Relaxed structures: ZnGeN2

In ZnGeN2, one N atom in 16 (site 1 of 2) was replaced by F or Si. All runs used one cell of 32 atoms, in which the atoms and the lattice relaxed.

ZnGeN2 (Pna21), relaxed in r2SCAN+D3(BJ):
{"group": "Pna2_1", "cell": {"a": 5.428, "b": 6.403, "c": 5.171}, "sites": [["Ge", "4a", 0.0768, 0.8746, 0], ["N", "4a", 0.0663, 0.8897, 0.3589], ["N", "4a", 0.0976, 0.3599, 0.3918], ["Zn", "4a", 0.0836, 0.3755, 0.9993]]}

F substituting for N (site 1 of 2) in ZnGeN2 (Pna21), 1 in 16, relaxed in HSE06:
32
Lattice="-5.5251 -0.0946 -5.1925 5.4521 -0.0879 -5.1161 -0.0404 -6.5874 -5.2666" pbc="T T T"
N 0.436 -5.86 -13.547
N -0.424 -4.129 -11.271
N -3.2 -6.033 -11.164
N 2.269 -6.03 -11.134
Zn 0.34 -5.906 -10.483
Zn -2.35 -4.28 -10.496
Zn 3.082 -4.318 -10.379
Ge 0.325 -2.638 -10.438
N 0.274 -2.687 -8.563
N -2.357 -0.825 -8.477
N 0.487 -5.674 -8.442
N -2.263 -4.339 -8.422
N 3.168 -4.327 -8.344
Ge 5.006 -4.175 -8.001
Ge -3.259 -5.832 -7.871
Ge -0.469 -4.209 -7.864
Ge 2.251 -5.855 -7.832
Zn -2.927 -2.585 -7.695
Zn 2.168 -2.621 -7.733
Zn -0.469 -0.978 -7.73
N -0.456 -4.154 -6.028
N -3.311 -2.46 -5.73
N 4.843 -1.038 -5.685
N 2.073 -2.487 -5.641
N -0.593 -1.122 -5.647
Zn 0.392 -5.847 -5.272
Ge -2.377 -0.955 -5.159
Ge 0.272 -2.717 -5.069
Ge 3.066 -0.965 -5.12
N -2.448 -0.79 -3.305
F 0.794 -1.811 -2.953
Zn -0.634 -0.577 -2.517

F substituting for N (site 1 of 2) in ZnGeN2 (Pna21), 1 in 16, relaxed in PBEsol:
32
Lattice="-5.5166 -0.0902 -5.1971 5.4467 -0.085 -5.1238 -0.038 -6.555 -5.2689" pbc="T T T"
N 0.429 -5.841 -13.57
N -0.434 -4.126 -11.264
N -3.206 -5.983 -11.164
N 2.261 -5.98 -11.134
Zn 0.34 -5.873 -10.489
Zn -2.344 -4.255 -10.501
Zn 3.086 -4.293 -10.384
Ge 0.332 -2.625 -10.445
N 0.292 -2.653 -8.561
N 0.477 -5.658 -8.466
N -2.34 -0.826 -8.477
N -2.268 -4.299 -8.447
N 3.155 -4.288 -8.363
Ge 5.001 -4.146 -8.002
Ge -3.255 -5.801 -7.873
Ge -0.469 -4.183 -7.87
Ge 2.245 -5.823 -7.836
Zn -2.908 -2.57 -7.696
Zn 2.169 -2.604 -7.733
Zn -0.465 -0.972 -7.729
N -0.463 -4.145 -6.025
N -3.295 -2.46 -5.748
N 2.083 -2.484 -5.669
N -0.578 -1.094 -5.672
N 4.851 -1.018 -5.702
Zn 0.392 -5.816 -5.267
Ge -2.368 -0.943 -5.165
Ge 0.28 -2.698 -5.071
Ge 3.068 -0.957 -5.127
N -2.434 -0.8 -3.3
F 0.794 -1.81 -2.976
Zn -0.637 -0.57 -2.512

F substituting for N (site 1 of 2) in ZnGeN2 (Pna21), 1 in 16, relaxed in r2SCAN:
32
Lattice="-5.5187 -0.0942 -5.1976 5.4469 -0.0872 -5.1223 -0.04 -6.5749 -5.2719" pbc="T T T"
N 0.432 -5.855 -13.567
N -0.428 -4.13 -11.275
N -3.201 -6.015 -11.173
N 2.262 -6.012 -11.144
Zn 0.337 -5.895 -10.492
Zn -2.348 -4.272 -10.506
Zn 3.079 -4.31 -10.389
Ge 0.328 -2.633 -10.449
N 0.281 -2.674 -8.569
N 0.482 -5.668 -8.46
N -2.347 -0.826 -8.483
N -2.266 -4.324 -8.44
N 3.16 -4.312 -8.359
Ge 5.002 -4.163 -8.006
Ge -3.256 -5.822 -7.878
Ge -0.469 -4.199 -7.873
Ge 2.248 -5.843 -7.84
Zn -2.918 -2.581 -7.701
Zn 2.168 -2.616 -7.738
Zn -0.466 -0.978 -7.734
N -0.46 -4.153 -6.035
N -3.301 -2.462 -5.741
N 2.076 -2.487 -5.657
N -0.586 -1.111 -5.662
N 4.842 -1.03 -5.696
Zn 0.389 -5.837 -5.275
Ge -2.372 -0.951 -5.165
Ge 0.273 -2.713 -5.075
Ge 3.065 -0.962 -5.125
N -2.441 -0.795 -3.306
F 0.799 -1.803 -2.939
Zn -0.635 -0.574 -2.519

F substituting for N (site 1 of 2) in ZnGeN2 (Pna21), 1 in 16, relaxed in r2SCAN+D3(BJ):
32
Lattice="-5.501 -0.0952 -5.179 5.4282 -0.0886 -5.1027 -0.0402 -6.5539 -5.2543" pbc="T T T"
N 0.427 -5.838 -13.519
N -0.428 -4.119 -11.237
N -3.193 -5.997 -11.132
N 2.252 -5.994 -11.102
Zn 0.332 -5.878 -10.456
Zn -2.34 -4.262 -10.471
Zn 3.065 -4.3 -10.351
Ge 0.327 -2.628 -10.411
N 0.281 -2.665 -8.537
N -2.336 -0.824 -8.45
N 0.48 -5.651 -8.433
N -2.259 -4.312 -8.413
N 3.148 -4.296 -8.329
Ge 4.985 -4.148 -7.979
Ge -3.248 -5.804 -7.851
Ge 2.239 -5.825 -7.812
Ge -0.469 -4.186 -7.845
Zn -2.905 -2.576 -7.676
Zn 2.159 -2.611 -7.705
Zn -0.462 -0.977 -7.701
N -0.46 -4.141 -6.011
N -3.29 -2.457 -5.724
N 4.827 -1.028 -5.678
N 2.068 -2.481 -5.634
N -0.582 -1.109 -5.638
Zn 0.386 -5.82 -5.257
Ge -2.365 -0.951 -5.146
Ge 3.054 -0.961 -5.105
Ge 0.272 -2.707 -5.049
N -2.436 -0.797 -3.292
F 0.801 -1.792 -2.94
Zn -0.635 -0.573 -2.513

Si substituting for N (site 1 of 2) in ZnGeN2 (Pna21), 1 in 16, spin-polarized, relaxed in HSE06:
32
Lattice="-5.4721 -0.0011 -5.2808 5.5047 0.0256 -5.3153 0.0005 -6.5317 -5.2829" pbc="T T T"
N 0.561 -5.655 -13.781
Ge -0.47 -4.225 -13.122
N -3.119 -5.835 -11.332
N 2.412 -5.806 -11.347
N -0.373 -4.025 -11.242
Zn 0.474 -5.753 -10.583
Zn -2.318 -4.062 -10.589
Zn 3.274 -4.104 -10.561
Ge 0.438 -2.449 -10.61
N 0.38 -2.55 -8.737
N -2.366 -0.708 -8.712
N 0.542 -5.573 -8.535
N 3.249 -4.274 -8.491
N -2.204 -4.194 -8.511
Ge -0.394 -4.073 -8.019
Zn 2.354 -2.444 -8.045
Zn -0.427 -0.813 -8.04
Ge 2.29 -5.755 -7.931
Ge -3.174 -5.703 -7.91
Zn -2.871 -2.428 -7.742
N -0.357 -3.987 -6.164
N 2.252 -2.314 -6.009
N -0.57 -0.883 -5.999
N 4.948 -0.879 -5.775
N -3.23 -2.358 -5.741
Ge 0.43 -2.421 -5.539
Zn 0.459 -5.673 -5.256
Ge -2.297 -0.788 -5.277
Ge 3.146 -0.821 -5.309
N -2.374 -0.665 -3.404
Si 0.421 -2.376 -3.302
Zn -0.556 -0.523 -2.451

Si substituting for N (site 1 of 2) in ZnGeN2 (Pna21), 1 in 16, spin-polarized, relaxed in PBEsol:
32
Lattice="-5.4685 0.0003 -5.278 5.5006 0.0185 -5.3118 0.0052 -6.5029 -5.2833" pbc="T T T"
N 0.55 -5.648 -13.796
Ge -0.47 -4.199 -13.126
N -3.122 -5.795 -11.317
N 2.399 -5.771 -11.332
N -0.384 -4.027 -11.23
Zn 0.477 -5.731 -10.577
Zn 3.277 -4.095 -10.554
Zn -2.316 -4.046 -10.583
Ge 0.443 -2.444 -10.612
N 0.395 -2.525 -8.728
N -2.349 -0.719 -8.697
N 0.535 -5.566 -8.548
N -2.207 -4.165 -8.527
N 3.238 -4.242 -8.508
Ge -0.393 -4.056 -8.015
Zn 2.352 -2.441 -8.038
Zn -0.427 -0.819 -8.024
Ge -3.178 -5.676 -7.908
Ge 2.287 -5.733 -7.928
Zn -2.861 -2.428 -7.74
N -0.366 -3.987 -6.149
N 2.262 -2.328 -6.018
N -0.554 -0.867 -6.002
N -3.211 -2.363 -5.753
N 4.953 -0.863 -5.788
Ge 0.436 -2.419 -5.517
Zn 0.461 -5.647 -5.254
Ge -2.287 -0.785 -5.274
Ge 3.145 -0.823 -5.307
N -2.369 -0.678 -3.39
Si 0.453 -2.339 -3.277
Zn -0.573 -0.522 -2.452

Si substituting for N (site 1 of 2) in ZnGeN2 (Pna21), 1 in 16, spin-polarized, relaxed in r2SCAN:
32
Lattice="-5.468 -0.0006 -5.2829 5.5007 0.0257 -5.3175 0.0008 -6.5187 -5.2847" pbc="T T T"
N 0.555 -5.65 -13.795
Ge -0.471 -4.21 -13.13
N -3.121 -5.816 -11.332
N 2.405 -5.787 -11.347
N -0.379 -4.023 -11.242
Zn 0.473 -5.741 -10.585
Zn -2.318 -4.053 -10.591
Zn 3.272 -4.096 -10.564
Ge 0.44 -2.445 -10.612
N 0.386 -2.538 -8.736
N -2.354 -0.708 -8.712
N 0.537 -5.567 -8.544
N 3.242 -4.256 -8.502
N -2.205 -4.179 -8.522
Ge -0.395 -4.064 -8.019
Zn 2.352 -2.439 -8.046
Zn -0.425 -0.814 -8.036
Ge -3.175 -5.691 -7.912
Ge 2.287 -5.742 -7.934
Zn -2.876 -2.423 -7.75
N -0.361 -3.985 -6.16
N 2.256 -2.316 -6.017
N -0.563 -0.874 -6.004
N 4.95 -0.869 -5.786
N -3.221 -2.36 -5.75
Ge 0.433 -2.418 -5.529
Zn 0.456 -5.661 -5.257
Ge -2.293 -0.785 -5.28
Ge 3.146 -0.818 -5.312
N -2.371 -0.67 -3.401
Si 0.433 -2.366 -3.295
Zn -0.556 -0.531 -2.457

Si substituting for N (site 1 of 2) in ZnGeN2 (Pna21), 1 in 16, spin-polarized, relaxed in r2SCAN+D3(BJ):
32
Lattice="-5.4474 -0.0008 -5.2645 5.4816 0.0252 -5.3006 0.0017 -6.4957 -5.2675" pbc="T T T"
N 0.554 -5.631 -13.751
Ge -0.467 -4.194 -13.087
N -3.11 -5.794 -11.293
N 2.396 -5.766 -11.309
N -0.377 -4.011 -11.204
Zn 0.473 -5.723 -10.551
Zn -2.312 -4.039 -10.556
Ge 0.441 -2.437 -10.579
Zn 3.262 -4.082 -10.528
N 0.388 -2.528 -8.707
N -2.344 -0.708 -8.682
N 0.535 -5.549 -8.52
N -2.199 -4.163 -8.496
N 3.229 -4.241 -8.477
Ge -0.393 -4.049 -7.994
Zn 2.347 -2.431 -8.022
Zn -0.421 -0.812 -8.01
Ge -3.163 -5.67 -7.885
Ge 2.278 -5.722 -7.907
Zn -2.861 -2.415 -7.722
N -0.361 -3.973 -6.139
N 2.25 -2.31 -6
N -0.558 -0.87 -5.986
N 4.935 -0.865 -5.766
N -3.206 -2.354 -5.731
Ge 0.433 -2.411 -5.51
Ge -2.283 -0.782 -5.261
Ge 3.135 -0.816 -5.294
Zn 0.454 -5.64 -5.239
N -2.36 -0.669 -3.388
Si 0.435 -2.355 -3.282
Zn -0.554 -0.528 -2.446
